Tetragonal Nb4Fe2NiPtSn4 from first principles

This crystal was built from Nb2FePtSn2 (I-42d) by replacing 50% of the Pt by Ni in an ordered pattern.

Method
Our DFT code relaxed the cell in HSE06, with our DFT code's soft PAW datasets, plane waves to 420 eV, Gaussian smearing of 0.02 eV, and energies, forces and stresses corrected to twice the k-points along each axis by r2SCAN's change. That geometry also served for G0W0@HSE06 (VASP).

Computing times, on virtual CPUs of a shared AMD EPYC server
Method | k-points | One run
HSE06 (our DFT code) | 4×4×4 | 2.5 min on 2 CPUs
r2SCAN (our DFT code) | 6×6×6 | 2.2 min on 1 CPU
r2SCAN+rVV10 (our DFT code) | 6×6×6 | 96 s on 1 CPU
DD-r2SCANH (our DFT code) | 3×3×3 | 60 s on 2 CPUs
G0W0@HSE06 (VASP) | 2×2×2 | not given
evGW@r2SCAN (VASP) | 2×2×2 | not given
One run is the wall time to compute the 12-atom cell from scratch, at fixed geometry with those k-points, plus any analysis of its bands, orbitals and charges, which differs between methods. One run of DD-r2SCANH (our DFT code) leaves out the run for its permittivity. Semilocal runs correct the energies, forces and stresses of HSE06 (our DFT code) for a coarse k-mesh, and a single run's time leaves them out.

The G0W0@HSE06 gap is rough, as its basis and k-mesh aren't fully converged. The properties listed below are for a state with no moment on Fe or Ni. Spin-orbit coupling is left out of the properties listed below, though the crystal holds Pt.

Structure
The crystal is tetragonal (I-4). Its primitive cell in POSCAR format:
Nb4Fe2NiPtSn4
1.0
-3.0016 3.0016 5.9838
3.0016 -3.0016 5.9838
3.0016 3.0016 -5.9838
Fe Nb Sn Ni Pt
2 4 4 1 1
Direct
0.75 0.25 0.5
0 0 0
0.6433 0.6254 0.5197
0.3746 0.8942 0.0179
0.1058 0.1236 0.4803
0.8764 0.3567 0.9821
0.1203 0.6296 0.0086
0.3704 0.379 0.4907
0.621 0.1117 0.9914
0.8883 0.8797 0.5093
0.25 0.75 0.5
0.5 0.5 0

Stability
At 0 K, PBEsol in our DFT code finds no imaginary vibration at the zone centre. Its HSE06 energy of mixing from Nb2FePtSn2 and Nb2FeNiSn2 in the I-42d structure is +6 meV/atom.

Properties
Band gap (eV): HSE06 gives 0.76, G0W0@HSE06 gives 0.43
Formation energy (eV/atom): HSE06 gives −0.184
Volume per atom (Å³): HSE06 gives 17.97
Bulk modulus (GPa): HSE06 gives 175

In HSE06 the gap is indirect. evGW@r2SCAN tends to overestimate gaps. The self-consistent evGW@r2SCAN in the program VASP gives a band gap of 0.31 eV. WC in the program GPAW disagrees on the formation energy, giving −0.377 eV/atom. PBEsol in our DFT code disagrees on the formation energy, giving −0.366 eV/atom.